Relaxed structures: AgIn2

Biaxial strain was applied to AgIn2 in the (001) plane. Positive strain is tensile. The atoms and the rest of the lattice relaxed, so that the only stress is the imposed one.

AgIn2 (I4/mcm), relaxed in LDA (CP2K) (doubtful: the k-mesh, or the interpolation on it, may be too coarse):
{"group": "I4/mcm", "cell": {"a": 6.726, "c": 5.627}, "sites": [["Ag", "4a", 0, 0, 0.25], ["In", "8h", 0.1548, 0.3452, 0.5]]}

AgIn2 (I4/mcm), -0.8% biaxial strain in the (001) plane, relaxed in r2SCAN (VASP) (doubtful: the k-mesh, or the interpolation on it, may be too coarse):
{"group": "I4/mcm", "cell": {"a": 6.803, "c": 5.781}, "sites": [["Ag", "4a", 0, 0, 0.25], ["In", "8h", 0.1557, 0.3443, 0.5]]}

AgIn2 (I4/mcm), -0.8% biaxial strain in the (001) plane, relaxed in PBE (VASP) (doubtful: the k-mesh, or the interpolation on it, may be too coarse):
{"group": "I4/mcm", "cell": {"a": 6.894, "c": 5.856}, "sites": [["Ag", "4a", 0, 0, 0.25], ["In", "8h", 0.1558, 0.3442, 0.5]]}

AgIn2 (I4/mcm), -0.8% biaxial strain in the (001) plane, relaxed in LDA (CP2K) (doubtful: the k-mesh, or the interpolation on it, may be too coarse):
{"group": "I4/mcm", "cell": {"a": 6.673, "c": 5.669}, "sites": [["Ag", "4a", 0, 0, 0.25], ["In", "8h", 0.1554, 0.3446, 0.5]]}

AgIn2 (I4/mcm), +0.8% biaxial strain in the (001) plane, relaxed in r2SCAN (VASP) (doubtful: the k-mesh, or the interpolation on it, may be too coarse):
{"group": "I4/mcm", "cell": {"a": 6.912, "c": 5.684}, "sites": [["Ag", "4a", 0, 0, 0.25], ["In", "8h", 0.1546, 0.3454, 0.5]]}

AgIn2 (I4/mcm), +0.8% biaxial strain in the (001) plane, relaxed in PBE (VASP) (doubtful: the k-mesh, or the interpolation on it, may be too coarse):
{"group": "I4/mcm", "cell": {"a": 7.005, "c": 5.764}, "sites": [["Ag", "4a", 0, 0, 0.25], ["In", "8h", 0.1546, 0.3454, 0.5]]}

AgIn2 (I4/mcm), +0.8% biaxial strain in the (001) plane, relaxed in LDA (CP2K) (doubtful: the k-mesh, or the interpolation on it, may be too coarse):
{"group": "I4/mcm", "cell": {"a": 6.78, "c": 5.569}, "sites": [["Ag", "4a", 0, 0, 0.25], ["In", "8h", 0.1543, 0.3457, 0.5]]}

AgIn2 (I4/mcm), +1.6% biaxial strain in the (001) plane, relaxed in r2SCAN (VASP) (doubtful: the k-mesh, or the interpolation on it, may be too coarse):
{"group": "I4/mcm", "cell": {"a": 6.967, "c": 5.609}, "sites": [["Ag", "4a", 0, 0, 0.25], ["In", "8h", 0.1541, 0.3459, 0]]}

AgIn2 (I4/mcm), +1.6% biaxial strain in the (001) plane, relaxed in PBE (VASP) (doubtful: the k-mesh, or the interpolation on it, may be too coarse):
{"group": "I4/mcm", "cell": {"a": 7.061, "c": 5.7}, "sites": [["Ag", "4a", 0, 0, 0.25], ["In", "8h", 0.154, 0.346, 0]]}

AgIn2 (I4/mcm), +1.6% biaxial strain in the (001) plane, relaxed in LDA (CP2K) (doubtful: the k-mesh, or the interpolation on it, may be too coarse):
{"group": "I4/mcm", "cell": {"a": 6.834, "c": 5.502}, "sites": [["Ag", "4a", 0, 0, 0.25], ["In", "8h", 0.1538, 0.3462, 0]]}

AgIn2 (I4/mcm), +1.6% biaxial strain in the (001) plane, other dimensions held, relaxed in r2SCAN (VASP) (doubtful: the k-mesh, or the interpolation on it, may be too coarse):
{"group": "I4/mcm", "cell": {"a": 6.967, "c": 5.74}, "sites": [["Ag", "4a", 0, 0, 0.25], ["In", "8h", 0.1549, 0.3451, 0.5]]}

AgIn2 (I4/mcm), +1.6% biaxial strain in the (001) plane, other dimensions held, relaxed in PBE (VASP) (doubtful: the k-mesh, or the interpolation on it, may be too coarse):
{"group": "I4/mcm", "cell": {"a": 7.061, "c": 5.817}, "sites": [["Ag", "4a", 0, 0, 0.25], ["In", "8h", 0.1549, 0.3451, 0.5]]}

AgIn2 (I4/mcm), +1.6% biaxial strain in the (001) plane, other dimensions held, relaxed in LDA (CP2K) (doubtful: the k-mesh, or the interpolation on it, may be too coarse):
{"group": "I4/mcm", "cell": {"a": 6.834, "c": 5.627}, "sites": [["Ag", "4a", 0, 0, 0.25], ["In", "8h", 0.1546, 0.3454, 0.5]]}
